Relaxed structures: SnSe2

The crystal structure of SnSe2 was changed from octahedral (1T) to pyrite or trigonal prismatic (2H). The composition was held, and the atoms and the lattice relaxed within each structure's symmetry.

SnSe2 (Pa-3), unstable to distortion according to a learned potential, relaxed in PBE+D3(BJ) (VASP):
{"group": "Pa-3", "cell": {"a": 6.692}, "sites": [["Se", "8c", 0.1451, 0.6451, 0.8549], ["Sn", "4a", 0, 0, 0]]}

SnSe2 (P63/mmc), relaxed in PBE+D3(BJ) (VASP):
{"group": "P6_3/mmc", "cell": {"a": 3.836, "c": 11.507}, "sites": [["Se", "4f", "1/3", "2/3", 0.5991], ["Sn", "2c", "1/3", "2/3", 0.25]]}
